Relaxed structures: InAl5P3Sb3

One point defect at a time was put into InAl5P3Sb3: P-on-Al antisite (site 4 of 5); P vacancy (site 1 of 3); Sb vacancy (site 1 of 3). The perfect cell has 48 atoms. Its lattice was held, and the atoms relaxed.

InAl5P3Sb3 (P3m1), relaxed in BEEF-vdW (VASP):
{"group": "P3m1", "cell": {"a": 4.187, "c": 20.804}, "sites": [["Al", "1a", 0, 0, 0.5075], ["Al", "1b", "1/3", "2/3", 0.182], ["Al", "1b", "1/3", "2/3", 0.6545], ["Al", "1c", "2/3", "1/3", 0.3287], ["Al", "1c", "2/3", "1/3", 0.8335], ["In", "1a", 0, 0, 0.9897], ["P", "1a", 0, 0, 0.8656], ["P", "1b", "1/3", "2/3", 0.5398], ["P", "1c", "2/3", "1/3", 0.2138], ["Sb", "1a", 0, 0, 0.378], ["Sb", "1b", "1/3", "2/3", 0.0527], ["Sb", "1c", "2/3", "1/3", 0.7041]]}

A neutral P-on-Al antisite (site 4 of 5) in InAl5P3Sb3 (P3m1), 48-atom cell, relaxed in r2SCAN (our DFT code):
{"group": "P3m1", "cell": {"a": 8.302, "c": 20.564}, "sites": [["Al", "1a", 0, 0, 0.1803], ["Al", "1b", "1/3", "2/3", 0.5063], ["Al", "1c", "2/3", "1/3", 0.3303], ["Al", "1c", "2/3", "1/3", 0.835], ["Al", "3d", 0.1662, 0.3324, 0.8348], ["Al", "3d", 0.1665, 0.3329, 0.3285], ["Al", "3d", 0.3335, 0.1668, 0.5081], ["Al", "3d", 0.5003, 0.0006, 0.181], ["Al", "3d", 0.5027, 0.0054, 0.6526], ["In", "1b", "1/3", "2/3", 0.9909], ["In", "3d", 0.3341, 0.167, 0.9908], ["P", "1a", 0, 0, 0.5426], ["P", "1a", 0, 0, 0.6555], ["P", "1b", "1/3", "2/3", 0.8662], ["P", "1c", "2/3", "1/3", 0.2144], ["P", "3d", 0.1665, 0.3331, 0.213], ["P", "3d", 0.3332, 0.1666, 0.8662], ["P", "3d", 0.5002, 0.0003, 0.5384], ["Sb", "1a", 0, 0, 0.0514], ["Sb", "1b", "1/3", "2/3", 0.3773], ["Sb", "1c", "2/3", "1/3", 0.7051], ["Sb", "3d", 0.0001, 0.5001, 0.0522], ["Sb", "3d", 0.1712, 0.3424, 0.7038], ["Sb", "3d", 0.3314, 0.1657, 0.3788]]}

A neutral P-on-Al antisite (site 4 of 5) in InAl5P3Sb3 (P3m1), 48-atom cell, relaxed in PBEsol (our DFT code):
{"group": "P3m1", "cell": {"a": 8.274, "c": 20.505}, "sites": [["Al", "1a", 0, 0, 0.1818], ["Al", "1b", "1/3", "2/3", 0.5069], ["Al", "1c", "2/3", "1/3", 0.3316], ["Al", "1c", "2/3", "1/3", 0.8349], ["Al", "3d", 0.1661, 0.3322, 0.8337], ["Al", "3d", 0.1664, 0.3328, 0.3289], ["Al", "3d", 0.3325, 0.1662, 0.5092], ["Al", "3d", 0.5005, 0.0009, 0.1828], ["Al", "3d", 0.5034, 0.0067, 0.6517], ["In", "1b", "1/3", "2/3", 0.9891], ["In", "3d", 0.3344, 0.1672, 0.9893], ["P", "1a", 0, 0, 0.5437], ["P", "1a", 0, 0, 0.6562], ["P", "1b", "1/3", "2/3", 0.8647], ["P", "1c", "2/3", "1/3", 0.2151], ["P", "3d", 0.1665, 0.333, 0.213], ["P", "3d", 0.3331, 0.1666, 0.8652], ["P", "3d", 0.5001, 0.0003, 0.5375], ["Sb", "1a", 0, 0, 0.0518], ["Sb", "1b", "1/3", "2/3", 0.3777], ["Sb", "1c", "2/3", "1/3", 0.7055], ["Sb", "3d", 0.0003, 0.5002, 0.0529], ["Sb", "3d", 0.1712, 0.3425, 0.7031], ["Sb", "3d", 0.3306, 0.1653, 0.3797]]}

A neutral P-on-Al antisite (site 4 of 5) in InAl5P3Sb3 (P3m1), 48-atom cell, relaxed in BEEF-vdW (VASP):
{"group": "P3m1", "cell": {"a": 8.374, "c": 20.804}, "sites": [["Al", "1a", 0, 0, 0.1814], ["Al", "1b", "1/3", "2/3", 0.5066], ["Al", "1c", "2/3", "1/3", 0.33], ["Al", "1c", "2/3", "1/3", 0.8351], ["Al", "3d", 0.1659, 0.3318, 0.8345], ["Al", "3d", 0.1664, 0.3328, 0.3285], ["Al", "3d", 0.334, 0.167, 0.508], ["Al", "3d", 0.5003, 0.0006, 0.1822], ["Al", "3d", 0.5027, 0.0054, 0.6521], ["In", "1b", "1/3", "2/3", 0.99], ["In", "3d", 0.3347, 0.1673, 0.9903], ["P", "1a", 0, 0, 0.5418], ["P", "1a", 0, 0, 0.6543], ["P", "1b", "1/3", "2/3", 0.8651], ["P", "1c", "2/3", "1/3", 0.2149], ["P", "3d", 0.1666, 0.3332, 0.2137], ["P", "3d", 0.3331, 0.1665, 0.8655], ["P", "3d", 0.5003, 0.0007, 0.5384], ["Sb", "1a", 0, 0, 0.0518], ["Sb", "1b", "1/3", "2/3", 0.3775], ["Sb", "1c", "2/3", "1/3", 0.705], ["Sb", "3d", 0.0007, 0.5003, 0.0532], ["Sb", "3d", 0.1711, 0.3422, 0.7036], ["Sb", "3d", 0.3318, 0.1659, 0.3787]]}

A neutral P vacancy (site 1 of 3) in InAl5P3Sb3 (P3m1), 48-atom cell, spin-polarized, relaxed in r2SCAN (our DFT code):
{"group": "P3m1", "cell": {"a": 8.302, "c": 20.564}, "sites": [["Al", "1a", 0, 0, 0.2813], ["Al", "1a", 0, 0, 0.8345], ["Al", "1b", "1/3", "2/3", 0.1839], ["Al", "1b", "1/3", "2/3", 0.6507], ["Al", "1c", "2/3", "1/3", 0.5059], ["Al", "3d", 0.0067, 0.5034, 0.3307], ["Al", "3d", 0.1636, 0.3273, 0.5019], ["Al", "3d", 0.3301, 0.165, 0.1934], ["Al", "3d", 0.333, 0.1665, 0.6545], ["Al", "3d", 0.5, 0.0001, 0.8346], ["In", "1c", "2/3", "1/3", 0.9956], ["In", "3d", 0.1642, 0.3284, 0.9929], ["P", "1b", "1/3", "2/3", 0.5332], ["P", "1c", "2/3", "1/3", 0.869], ["P", "3d", 0.0017, 0.5009, 0.2158], ["P", "3d", 0.1662, 0.3325, 0.8682], ["P", "3d", 0.3328, 0.1664, 0.5388], ["Sb", "1a", 0, 0, 0.7049], ["Sb", "1b", "1/3", "2/3", 0.0534], ["Sb", "1c", "2/3", "1/3", 0.377], ["Sb", "3d", 0.002, 0.501, 0.704], ["Sb", "3d", 0.1528, 0.3057, 0.3706], ["Sb", "3d", 0.3304, 0.1652, 0.0606]]}

A neutral P vacancy (site 1 of 3) in InAl5P3Sb3 (P3m1), 48-atom cell, spin-polarized, relaxed in PBEsol (our DFT code):
{"group": "P3m1", "cell": {"a": 8.274, "c": 20.505}, "sites": [["Al", "1a", 0, 0, 0.274], ["Al", "1a", 0, 0, 0.8344], ["Al", "1b", "1/3", "2/3", 0.1851], ["Al", "1b", "1/3", "2/3", 0.6507], ["Al", "1c", "2/3", "1/3", 0.5054], ["Al", "3d", 0.0093, 0.5046, 0.3297], ["Al", "3d", 0.164, 0.328, 0.5018], ["Al", "3d", 0.3214, 0.1607, 0.1967], ["Al", "3d", 0.3333, 0.1666, 0.6542], ["Al", "3d", 0.5003, 0.0006, 0.835], ["In", "1c", "2/3", "1/3", 0.9964], ["In", "3d", 0.1634, 0.3268, 0.9924], ["P", "1b", "1/3", "2/3", 0.5332], ["P", "1c", "2/3", "1/3", 0.8699], ["P", "3d", 0.0007, 0.5003, 0.2143], ["P", "3d", 0.1662, 0.3323, 0.8681], ["P", "3d", 0.333, 0.1665, 0.5384], ["Sb", "1a", 0, 0, 0.7049], ["Sb", "1b", "1/3", "2/3", 0.0536], ["Sb", "1c", "2/3", "1/3", 0.376], ["Sb", "3d", 0.0019, 0.501, 0.7044], ["Sb", "3d", 0.1498, 0.2995, 0.3704], ["Sb", "3d", 0.3293, 0.1646, 0.0624]]}

A neutral P vacancy (site 1 of 3) in InAl5P3Sb3 (P3m1), 48-atom cell, spin-polarized, relaxed in BEEF-vdW (VASP):
{"group": "P3m1", "cell": {"a": 8.374, "c": 20.804}, "sites": [["Al", "1a", 0, 0, 0.2659], ["Al", "1a", 0, 0, 0.8333], ["Al", "1b", "1/3", "2/3", 0.1869], ["Al", "1b", "1/3", "2/3", 0.6504], ["Al", "1c", "2/3", "1/3", 0.5057], ["Al", "3d", 0.0076, 0.5038, 0.3307], ["Al", "3d", 0.164, 0.3281, 0.5023], ["Al", "3d", 0.325, 0.1625, 0.1991], ["Al", "3d", 0.3332, 0.1666, 0.6536], ["Al", "3d", 0.5002, 0.0003, 0.8338], ["In", "1c", "2/3", "1/3", 0.9948], ["In", "3d", 0.1633, 0.3266, 0.9917], ["P", "1b", "1/3", "2/3", 0.5341], ["P", "1c", "2/3", "1/3", 0.8681], ["P", "3d", 0.0012, 0.5006, 0.2162], ["P", "3d", 0.1662, 0.3324, 0.867], ["P", "3d", 0.333, 0.1665, 0.5388], ["Sb", "1a", 0, 0, 0.704], ["Sb", "1b", "1/3", "2/3", 0.0547], ["Sb", "1c", "2/3", "1/3", 0.3766], ["Sb", "3d", 0.0016, 0.5008, 0.7035], ["Sb", "3d", 0.1505, 0.3009, 0.371], ["Sb", "3d", 0.33, 0.165, 0.0632]]}

A neutral Sb vacancy (site 1 of 3) in InAl5P3Sb3 (P3m1), 48-atom cell, spin-polarized, relaxed in r2SCAN (our DFT code):
{"group": "P3m1", "cell": {"a": 8.302, "c": 20.564}, "sites": [["Al", "1a", 0, 0, 0.2017], ["Al", "1a", 0, 0, 0.6558], ["Al", "1b", "1/3", "2/3", 0.5076], ["Al", "1c", "2/3", "1/3", 0.3267], ["Al", "1c", "2/3", "1/3", 0.8411], ["Al", "3d", 0.1664, 0.3328, 0.8348], ["Al", "3d", 0.1665, 0.3329, 0.3269], ["Al", "3d", 0.3332, 0.1666, 0.5069], ["Al", "3d", 0.5011, 0.0023, 0.6564], ["Al", "3d", 0.5026, 0.0052, 0.174], ["In", "1b", "1/3", "2/3", 0.9938], ["In", "3d", 0.2622, 0.1311, 0.9946], ["P", "1a", 0, 0, 0.5396], ["P", "1b", "1/3", "2/3", 0.8679], ["P", "1c", "2/3", "1/3", 0.2113], ["P", "3d", 0.1673, 0.3347, 0.2098], ["P", "3d", 0.3288, 0.1644, 0.8689], ["P", "3d", 0.5004, 0.0008, 0.5399], ["Sb", "1b", "1/3", "2/3", 0.3763], ["Sb", "1c", "2/3", "1/3", 0.7087], ["Sb", "3d", 0.1668, 0.3336, 0.7047], ["Sb", "3d", 0.3336, 0.1668, 0.3766], ["Sb", "3d", 0.5077, 0.0154, 0.0457]]}

A neutral Sb vacancy (site 1 of 3) in InAl5P3Sb3 (P3m1), 48-atom cell, spin-polarized, relaxed in PBEsol (our DFT code):
{"group": "P3m1", "cell": {"a": 8.274, "c": 20.505}, "sites": [["Al", "1a", 0, 0, 0.2065], ["Al", "1a", 0, 0, 0.6557], ["Al", "1b", "1/3", "2/3", 0.5081], ["Al", "1c", "2/3", "1/3", 0.3265], ["Al", "1c", "2/3", "1/3", 0.8418], ["Al", "3d", 0.1668, 0.3336, 0.8349], ["Al", "3d", 0.1668, 0.3336, 0.3263], ["Al", "3d", 0.3331, 0.1665, 0.5068], ["Al", "3d", 0.5014, 0.0029, 0.6562], ["Al", "3d", 0.5023, 0.0047, 0.1742], ["In", "1b", "1/3", "2/3", 0.9946], ["In", "3d", 0.2609, 0.1305, 0.9939], ["P", "1a", 0, 0, 0.5393], ["P", "1b", "1/3", "2/3", 0.8686], ["P", "1c", "2/3", "1/3", 0.211], ["P", "3d", 0.1683, 0.3366, 0.2092], ["P", "3d", 0.3286, 0.1643, 0.8687], ["P", "3d", 0.5005, 0.001, 0.5396], ["Sb", "1b", "1/3", "2/3", 0.377], ["Sb", "1c", "2/3", "1/3", 0.7096], ["Sb", "3d", 0.167, 0.3339, 0.7049], ["Sb", "3d", 0.3332, 0.1666, 0.3764], ["Sb", "3d", 0.5089, 0.0179, 0.0454]]}

A neutral Sb vacancy (site 1 of 3) in InAl5P3Sb3 (P3m1), 48-atom cell, spin-polarized, relaxed in BEEF-vdW (VASP) (doubtful):
{"group": "P3m1", "cell": {"a": 8.374, "c": 20.804}, "sites": [["Al", "1a", 0, 0, 0.2051], ["Al", "1a", 0, 0, 0.6551], ["Al", "1b", "1/3", "2/3", 0.5075], ["Al", "1c", "2/3", "1/3", 0.3272], ["Al", "1c", "2/3", "1/3", 0.8394], ["Al", "3d", 0.1665, 0.333, 0.3269], ["Al", "3d", 0.1667, 0.3334, 0.834], ["Al", "3d", 0.333, 0.1665, 0.507], ["Al", "3d", 0.501, 0.0021, 0.6552], ["Al", "3d", 0.5025, 0.0049, 0.176], ["In", "1b", "1/3", "2/3", 0.9944], ["In", "3d", 0.2661, 0.1331, 0.9935], ["P", "1a", 0, 0, 0.5396], ["P", "1b", "1/3", "2/3", 0.8678], ["P", "1c", "2/3", "1/3", 0.2126], ["P", "3d", 0.1676, 0.3352, 0.2108], ["P", "3d", 0.3295, 0.1648, 0.8674], ["P", "3d", 0.5003, 0.0005, 0.5395], ["Sb", "1b", "1/3", "2/3", 0.3766], ["Sb", "1c", "2/3", "1/3", 0.7072], ["Sb", "3d", 0.167, 0.334, 0.704], ["Sb", "3d", 0.3332, 0.1666, 0.3768], ["Sb", "3d", 0.5085, 0.017, 0.0474]]}
